Computed properties of CuZnSn2O6 (R3)

CuZnSn2O6 was modelled from CdZnSn2O6 (R3; itself made from ZnSnO3 by substitution) by replacing Cd by Cu.

The geometry is from PBE (420 eV cutoff) under symmetry constraints. Values from the machine-learned potential MACE-MPA-0 and r2SCAN follow a separate relaxation.

Computing times, on virtual CPUs of a shared Intel Xeon (Granite Rapids) server
Method | k-points | One run
PBE | 7×7×7 | 3.1 min on 2 CPUs
r2SCAN | 7×7×7 | 2.1 min on 2 CPUs
HSE06 | 4×4×4 | 4.3 min on 2 CPUs
MACE-MPA-0 | n/a | under 1 s on 1 CPU
One run is the wall time to compute the 10-atom cell from scratch, at fixed geometry with those k-points, plus any analysis of its bands, orbitals and charges, which differs between methods.

A machine-learned potential finds that this structure, once disturbed, distorts and gains at least 19 meV per atom. The density of states is a broadened average over interpolated bands, and can be 20% or more from the value at the Fermi level itself. Bulk CuZnSn2O6 was computed with parallel spins. At its relaxed geometry under PBE, the lower of two antiparallel starts ends about 30 meV per magnetic atom higher, and no other order was tried.

Property | Method and value
Formation energy (eV/atom) | PBE gives −1.246, MACE-MPA-0 gives −1.436, r2SCAN gives −1.475
Spin moment per atom (μB) | PBE gives 0.10, r2SCAN gives 0.10
Volume per atom (Å³) | PBE gives 11.82, MACE-MPA-0 gives 11.84, r2SCAN gives 11.33
Density of states at E_F (states/eV per atom) | PBE gives 0.49, r2SCAN gives 0.49

It has no band gap in PBE, and the states at the Fermi level are mainly Cu d and O p.

At 0 K, MACE-MPA-0 finds it unstable against strain.

Trigonal, R3 (No. 146, hexagonal axes), with a = 5.365 Å, c = 14.224 Å
O 9b (0.3046, 0.0081, 0.2496), 9b (0.3618, 0.3297, 0.0860)
Zn 3a (0, 0, 0.6350)
Cu 3a (0, 0, 0.3589)
Sn 3a (0, 0, 0.8506), 3a (0, 0, 0.1486)